Monoclinic Zn2CrMnF10 from first principles

The starting structure is that of CdMnF5 (P21/c), with the Mn on one of its sites replaced by Cr, and Cd replaced by Zn.

Method
VASP relaxed the atoms and the lattice in PBE+U, with PBE PAW potentials (F, Cr_pv, Mn_pv, Zn), a 520 eV cutoff, Gaussian smearing of 0.05 eV, U = 3.7 eV on Cr d, U = 3.9 eV on Mn d and 3×4×3 k-points along the computed cell's own vectors. r2SCAN was run once at that geometry, with no U, from the same starting spins. Its potential for Cr has the 3p shell in the core. The spins are collinear and spin–orbit coupling is left out, so no moment has an orbital part. An atom's moment is the part within a sphere round it, so the atoms' moments needn't add up to the cell's. In a test, such moments on V to Ni lay typically 0.2 to 0.4 μB from measured ordered moments. In a test, a search of spin orders like the one below ended with antiparallel spins for three in four known antiferromagnets, and with parallel ones for seven in eight ferromagnets.

Computing times, on virtual CPUs of a shared Intel Xeon server
Method | k-points | Work | Runs | Total CPU time
PBE+U (VASP) | 3×4×3 | 1 cell of 28 atoms, relaxed | 4 | 4.1 h
r2SCAN (VASP) | 3×4×3 | 1 cell of 28 atoms, fixed geometry | 1 | 2.7 h
A total includes any relaxation, mostly from another method's geometry, and further runs for band edges, spin states, other properties or references, whose cells and meshes can differ.

The PBE+U formation energy is against the pure elements, each relaxed by the same method but with no U on Cr or Mn. It includes the fitted corrections of Wang et al. (2021) that the Materials Project uses: −0.462 eV for each F, −1.999 eV for each Cr and −1.668 eV for each Mn. In a test on known compounds, such values lay typically 0.05 eV per atom from measured enthalpies, and over 0.18 in one case of ten. It doesn't show whether the crystal is stable against other compounds.

Structure
The crystal is monoclinic, P21/c (No. 14), with a = 7.773 Å, b = 6.146 Å, c = 8.572 Å, β = 116.3°. These and the sites are of the conventional cell, and the computed one has 28 atoms.

Element | Site | Position | Spin moment in PBE+U (μB) | Spin moment in r2SCAN (μB)
F | 4e | 0.0886, 0.7017, 0.0329 | 0.00 | 0.01
F | 4e | 0.2356, 0.1250, 0.0001 | 0.02 | 0.03
F | 4e | 0.5625, 0.2991, 0.0282 | −0.01 | 0.01
F | 4e | 0.1103, 0.0473, 0.2479 | 0.01 | 0.02
F | 4e | 0.4004, 0.4587, 0.2587 | 0.00 | 0.02
Cr | 2a | 0, 0, 0 | 2.92 | 2.88
Mn | 2b | 1/2, 0, 0 | 3.85 | 3.76
Zn | 4e | 0.2526, 0.4731, 0.0001 | 0.00 | 0.00

Results
Property | Method and value
Net spin moment of the 28-atom cell | PBE+U gives 14.00 μB, r2SCAN gives 14.01 μB
Formation energy | PBE+U gives −2.749 eV/atom
Volume | PBE+U gives 13.11 Å³ per atom

In PBE+U the state given has parallel spins, and a gap at the computed k-points. Its spins started with sizes of 4 μB on Cr and 5 μB on Mn. The crystal was first relaxed from a start with parallel spins, and two other patterns of signs were then tried at that geometry. The first state is the one given. The nearest other had antiparallel spins that cancel, and lay 2 meV per atom of Cr or Mn above it. So small a difference leaves the true order open. The relaxation kept the symmetry of the atoms and their starting spins. Any distortions of under 0.02 Å were then averaged out.